Relaxed structures: In2PAs

In In2PAs, a fraction x of the In atoms was replaced by Ga. Every composition used one cell of 8 atoms with 4 of these sites, and the atoms and the lattice relaxed.

In2PAs (P-4m2), relaxed in PBE (our DFT code):
{"group": "P-4m2", "cell": {"a": 4.291, "c": 6.08}, "sites": [["As", "1c", 0.5, 0.5, 0.5], ["In", "2g", 0, 0.5, 0.7585], ["P", "1a", 0, 0, 0]]}

In2PAs (P-4m2), relaxed in PBE+D4 (VASP):
{"group": "P-4m2", "cell": {"a": 4.241, "c": 6.004}, "sites": [["As", "1c", 0.5, 0.5, 0.5], ["In", "2g", 0, 0.5, 0.7587], ["P", "1a", 0, 0, 0]]}

In3GaP2As2 (Fmm2), relaxed in PBE (our DFT code):
{"group": "Fmm2", "cell": {"a": 8.41, "b": 8.44, "c": 11.91}, "sites": [["As", "8c", 0, 0.2365, 0.9947], ["Ga", "4a", 0, 0, 0.8696], ["In", "4a", 0, 0, 0.3721], ["In", "8b", 0.25, 0.25, 0.1295], ["P", "8d", 0.2374, 0, 0.7549]]}

In3GaP2As2 (Fmm2), relaxed in PBE+D4 (VASP):
{"group": "Fmm2", "cell": {"a": 8.306, "b": 8.338, "c": 11.762}, "sites": [["As", "8c", 0, 0.2364, 0.9946], ["Ga", "4a", 0, 0, 0.8695], ["In", "4a", 0, 0, 0.372], ["In", "8b", 0.25, 0.25, 0.1296], ["P", "8d", 0.2373, 0, 0.755]]}

InGaPAs (I212121), relaxed in PBE (our DFT code):
{"group": "I2_12_12_1", "cell": {"a": 5.853, "b": 5.857, "c": 11.633}, "sites": [["As", "4a", 0.2235, 0, 0.75], ["Ga", "4c", 0, 0.25, 0.6196], ["In", "4c", 0, 0.25, 0.1217], ["P", "4b", 0.25, 0.4749, 0.5]]}

InGaPAs (I212121), relaxed in PBE+D4 (VASP):
{"group": "I2_12_12_1", "cell": {"a": 5.78, "b": 5.783, "c": 11.478}, "sites": [["As", "4a", 0.2232, 0, 0.75], ["Ga", "4c", 0, 0.25, 0.6195], ["In", "4c", 0, 0.25, 0.1215], ["P", "4b", 0.25, 0.4745, 0.5]]}

InGa3P2As2 (Fmm2), relaxed in PBE (our DFT code):
{"group": "Fmm2", "cell": {"a": 8.099, "b": 8.122, "c": 11.46}, "sites": [["As", "8d", 0.237, 0, 0.4949], ["Ga", "4a", 0, 0, 0.6304], ["Ga", "8b", 0.25, 0.25, 0.3707], ["In", "4a", 0, 0, 0.1288], ["P", "8c", 0, 0.2375, 0.7548]]}

InGa3P2As2 (Fmm2), relaxed in PBE+D4 (VASP):
{"group": "Fmm2", "cell": {"a": 7.991, "b": 8.016, "c": 11.307}, "sites": [["As", "8d", 0.2368, 0, 0.4948], ["Ga", "4a", 0, 0, 0.6306], ["Ga", "8b", 0.25, 0.25, 0.3705], ["In", "4a", 0, 0, 0.129], ["P", "8c", 0, 0.2373, 0.7549]]}

InGa3P2As2 (Fmm2), relaxed in r2SCAN (our DFT code):
{"group": "Fmm2", "cell": {"a": 8.008, "b": 8.03, "c": 11.326}, "sites": [["As", "8d", 0.2368, 0, 0.4948], ["Ga", "4a", 0, 0, 0.63], ["Ga", "8b", 0.25, 0.25, 0.371], ["In", "4a", 0, 0, 0.1287], ["P", "8c", 0, 0.2371, 0.7549]]}

Ga2PAs (P-4m2), relaxed in PBE (our DFT code):
{"group": "P-4m2", "cell": {"a": 3.975, "c": 5.627}, "sites": [["As", "1c", 0.5, 0.5, 0.5], ["Ga", "2g", 0, 0.5, 0.7591], ["P", "1a", 0, 0, 0]]}

Ga2PAs (P-4m2), relaxed in PBE+D4 (VASP):
{"group": "P-4m2", "cell": {"a": 3.92, "c": 5.55}, "sites": [["As", "1c", 0.5, 0.5, 0.5], ["Ga", "2g", 0, 0.5, 0.7594], ["P", "1a", 0, 0, 0]]}
